ZrWSiO6 (P2)

ZrWSiO6 was derived from SnGeSiO6 (P2; itself made from SiO2 by substitution) by replacing Sn by Zr, then replacing Ge by W.

Method
We optimised the atoms and lattice with plane-wave PBEsol in VASP, keeping the symmetry. For comparison we relaxed it with the machine-learned potential PET-OMat-S.

Computing times, on virtual CPUs of a shared server
Method | k-points | One run
PBEsol (VASP) | 6×5×7 | 5.2 min on 1 CPU
PET-OMat-S | n/a | under 1 s on 1 CPU
One run is the wall time to compute the 9-atom cell from scratch, at fixed geometry with those k-points, plus any analysis of its bands, orbitals and charges, which differs between methods.

The cell's proportions changed by 39% as it relaxed. Spin-orbit coupling is left out of the properties listed below, though the crystal holds W.

Structure
The crystal is monoclinic, P2 (No. 3), with a = 5.889 Å, b = 5.027 Å, c = 6.053 Å, β = 117.0°. Its sites are O 2e (0.255, 0.525, 0.459), 2e (0.162, 0.070, 0.785), 2e (0.426, 0.905, 0.263); Si 1d (1/2, 0.703, 1/2); W 1c (1/2, 0.985, 0); Zr 1b (0, 0.313, 1/2).

Properties
Property | Method and value
Band gap (eV) | PBEsol gives 0.55
Formation energy (eV/atom) | PBEsol gives −2.450
Volume per atom (Å³) | PBEsol gives 17.73, PET-OMat-S gives 18.42
Bulk modulus (GPa) | PET-OMat-S gives 50

In PBEsol the gap is nearly direct; the valence edge is mainly W d; the conduction edge is mainly W d and Zr d.

Stability
At 0 K, PET-OMat-S finds a vibration that is very soft or unstable.